Computed properties of Tl3BiCl6 (Fm-3m)

This crystal was built from Cs3BiCl6 (Fm-3m) by replacing Cs by Tl.

The geometry is from r2SCAN (VASP, 450 eV cutoff) under symmetry constraints. Single-point runs followed with the hybrid HSE06@PBE (GPAW). Values from PBEsol (Quantum ESPRESSO) follow a separate relaxation.

Computing times, on virtual CPUs of a shared Intel Xeon server
Method | k-points | One run
r2SCAN (VASP) | 4×4×4 | not given
r2SCAN (GPAW) | 4×4×4 | 3.3 min on 4 CPUs
PBEsol (Quantum ESPRESSO) | 4×4×4 | not given
rSCAN (VASP) | 4×4×4 | not given
HSE06@PBE (GPAW) | 2×2×2 | 63 s on 4 CPUs
One run is the wall time to compute the 10-atom cell from scratch, at fixed geometry with those k-points, plus any analysis of its bands, orbitals and charges, which differs between methods.

A machine-learned potential finds that this structure, once disturbed, distorts and gains at least 81 meV per atom. Spin-orbit coupling is left out of the properties listed below, though the crystal holds Bi and Tl.

The crystal is cubic (Fm-3m). Its primitive cell in fractional coordinates:
a, b, c = 7.985, 7.985, 7.985 Å; α, β, γ = 60°, 60°, 60°
Cl 0.762 0.238 0.238
Cl 0.238 0.238 0.762
Cl 0.238 0.762 0.762
Cl 0.238 0.762 0.238
Cl 0.762 0.238 0.762
Cl 0.762 0.762 0.238
Tl 0.75 0.75 0.75
Tl 0.25 0.25 0.25
Tl 0.5 0.5 0.5
Bi 0 0 0

Bi has 6 Cl at 2.69 Å.

Property | r2SCAN | HSE06@PBE | PBEsol
Band gap (eV) | 1.85 | 2.15 | 1.36
Formation energy (eV/atom) | −1.087 | n/a | −0.924
Volume per atom (Å³) | 36.00 | n/a | 34.95
Harmonic-mean electron mass (m_e) | 0.693 | n/a | 0.661
Harmonic-mean hole mass (m_e) | 0.19 | n/a | 0.15

In r2SCAN the gap is indirect; the valence edge is mainly Cl p and Tl s; the conduction edge is mainly Tl p.

At 0 K, local-orbital LDA in the program CP2K finds it unstable, with imaginary vibration at the zone centre (down to 80i cm⁻¹).